Relaxed structures: CdSnO3

The amount of Ta in CdSnO3 was varied, by putting it in place of one Sn atom in cells of 40 and 20 atoms. In each cell the atoms and the lattice relaxed.

Ta substituting for Sn in CdSnO3 (Pnma), 12.5% Ta, relaxed in r2SCAN:
40
Lattice="-5.6077 -0.001 -5.4847 5.624 0.003 -5.5013 -0.0028 -7.9239 0.0015" pbc="T T T"
O 0.231 -1.918 -10.405
O -1.067 -7.495 -9.36
O -1.105 -4.468 -9.33
Cd 0.251 -5.914 -8.276
Cd -0.254 -1.989 -8.155
O -3.079 -5.951 -7.615
O 2.528 -5.954 -7.634
O 1.114 -3.497 -7.187
O 1.138 -0.487 -7.173
O -1.679 -3.485 -6.571
O -1.697 -0.48 -6.568
O 3.918 -3.5 -6.546
O 3.977 -0.432 -6.532
O -0.278 -5.949 -6.106
Cd 2.551 -1.983 -5.561
Sn 0.007 -3.961 -5.492
Cd -3.026 -2.011 -5.542
Sn 0.008 0.001 -5.493
Cd -2.538 -5.939 -5.423
Cd 3.04 -5.911 -5.443
O 0.292 -1.973 -4.879
O -3.964 -7.49 -4.453
O 1.71 -7.442 -4.417
O -3.904 -4.422 -4.439
O 1.693 -4.437 -4.414
O -1.124 -7.435 -3.812
O -1.101 -4.425 -3.798
O -2.515 -1.967 -3.35
O 3.092 -1.971 -3.369
Cd 0.267 -5.933 -2.829
Sn 2.812 0.002 -2.751
Sn -2.805 -3.962 -2.742
Sn 2.811 -3.96 -2.75
Cd -0.237 -2.008 -2.709
Sn -2.804 0 -2.742
O 1.118 -3.454 -1.655
O 1.081 -0.426 -1.624
O -0.217 -6.004 -0.579
Sn -0.001 -3.962 0.001
Ta 0 0 0

Ta substituting for Sn in CdSnO3 (Pnma), 12.5% Ta, relaxed in PBEsol:
40
Lattice="-5.5985 -0.0004 -5.48 5.6194 0.0031 -5.5013 -0.0025 -7.9288 0.002" pbc="T T T"
O 0.245 -1.916 -10.39
O -1.05 -7.495 -9.349
O -1.099 -4.5 -9.325
Cd 0.256 -5.921 -8.273
Cd -0.255 -1.987 -8.154
O -3.097 -5.953 -7.594
O 2.506 -5.959 -7.614
O 1.104 -3.487 -7.198
O 1.131 -0.504 -7.179
O -1.68 -3.468 -6.56
O -1.704 -0.493 -6.552
O 3.906 -3.484 -6.535
O 3.969 -0.44 -6.52
O -0.302 -5.953 -6.119
Cd 2.549 -1.978 -5.562
Sn 0.009 -3.963 -5.49
Cd -3.033 -2.011 -5.541
Sn 0.01 0.001 -5.491
Cd -2.531 -5.948 -5.417
Cd 3.051 -5.915 -5.439
O 0.32 -1.973 -4.86
O -3.951 -7.487 -4.459
O 1.723 -7.433 -4.427
O 1.699 -4.458 -4.419
O -3.887 -4.442 -4.444
O -1.112 -7.422 -3.8
O -1.086 -4.439 -3.782
O -2.487 -1.967 -3.366
O 3.115 -1.974 -3.386
Cd 0.274 -5.939 -2.825
Sn 2.81 0.002 -2.751
Sn -2.8 -3.965 -2.739
Sn 2.808 -3.963 -2.75
Cd -0.238 -2.006 -2.706
Sn -2.799 0 -2.74
O 1.117 -3.427 -1.654
O 1.069 -0.431 -1.63
O -0.226 -6.01 -0.589
Sn -0.001 -3.964 0.001
Ta 0 0 0

Ta substituting for Sn in CdSnO3 (Pnma), 12.5% Ta, relaxed in HSE06:
40
Lattice="-5.5963 -0.0028 -5.4802 5.6112 0.0044 -5.4953 -0.0051 -7.9235 0.0012" pbc="T T T"
O 0.23 -1.917 -10.401
O -1.067 -7.498 -9.352
O -1.1 -4.459 -9.319
Cd 0.234 -5.911 -8.261
Cd -0.244 -1.988 -8.151
O -3.074 -5.952 -7.616
O 2.517 -5.954 -7.635
O 1.109 -3.501 -7.181
O 1.136 -0.483 -7.165
O -1.68 -3.491 -6.564
O -1.692 -0.478 -6.565
O 3.905 -3.507 -6.537
O 3.967 -0.426 -6.524
O -0.281 -5.949 -6.093
Sn 0.005 -3.961 -5.487
Cd -3.003 -2.011 -5.529
Cd 2.557 -1.986 -5.548
Sn 0.007 0.001 -5.488
Cd -2.547 -5.936 -5.426
Cd 3.013 -5.911 -5.445
O 0.291 -1.973 -4.881
O -3.957 -7.496 -4.451
O 1.702 -7.444 -4.41
O -3.895 -4.414 -4.438
O 1.69 -4.431 -4.41
O -1.126 -7.439 -3.809
O -1.099 -4.421 -3.793
O 3.083 -1.97 -3.358
O -2.507 -1.968 -3.339
Cd 0.254 -5.934 -2.823
Sn -2.801 -3.963 -2.739
Sn 2.803 -3.96 -2.747
Cd -0.224 -2.011 -2.713
Sn -2.798 -0.001 -2.74
Sn 2.806 0.002 -2.748
O 1.109 -3.463 -1.656
O 1.077 -0.423 -1.622
O -0.22 -6.005 -0.574
Sn -0.003 -3.962 0.001
Ta 0 0 0

Ta substituting for Sn in CdSnO3 (Pnma), 25% Ta, relaxed in r2SCAN:
20
Lattice="-0.0158 -0.0015 5.507 5.6184 0.0042 -0.0161 0.006 7.9526 -0.0022" pbc="T T T"
Ta 0 0 0
Cd 3.044 2.026 0.039
Sn 0.003 3.976 -0.001
O 0.228 6.034 0.577
O 1.662 0.436 1.024
O 1.703 3.52 1.049
O 4.537 0.438 1.617
O 4.51 3.482 1.661
O 3.097 5.989 2.139
Sn 2.801 0.001 2.745
Cd 0.242 2.022 2.702
Sn 2.804 3.978 2.744
Cd 5.367 5.934 2.787
O 2.511 1.967 3.35
O 1.098 4.473 3.827
O 1.071 7.518 3.872
O 3.906 4.436 4.44
O 3.947 7.519 4.465
O 5.38 1.921 4.911
Cd 2.565 5.929 5.449

Ta substituting for Sn in CdSnO3 (Pnma), 25% Ta, relaxed in PBEsol:
20
Lattice="-0.0212 -0.0014 5.4997 5.6109 0.004 -0.0217 0.0057 7.958 -0.002" pbc="T T T"
Ta 0 0 0
Cd 3.051 2.022 0.042
Sn 0.003 3.979 -0.001
O 0.239 6.043 0.589
O 1.668 0.444 1.005
O 1.705 3.499 1.039
O 4.544 0.441 1.617
O 4.503 3.452 1.656
O 3.114 5.992 2.113
Sn 2.795 0.001 2.739
Cd 0.243 2.016 2.698
Sn 2.798 3.98 2.738
Cd 5.353 5.945 2.778
O 2.481 1.969 3.363
O 1.092 4.508 3.82
O 1.051 7.52 3.859
O 3.89 4.462 4.437
O 3.928 7.516 4.471
O 5.356 1.918 4.887
Cd 2.544 5.938 5.435
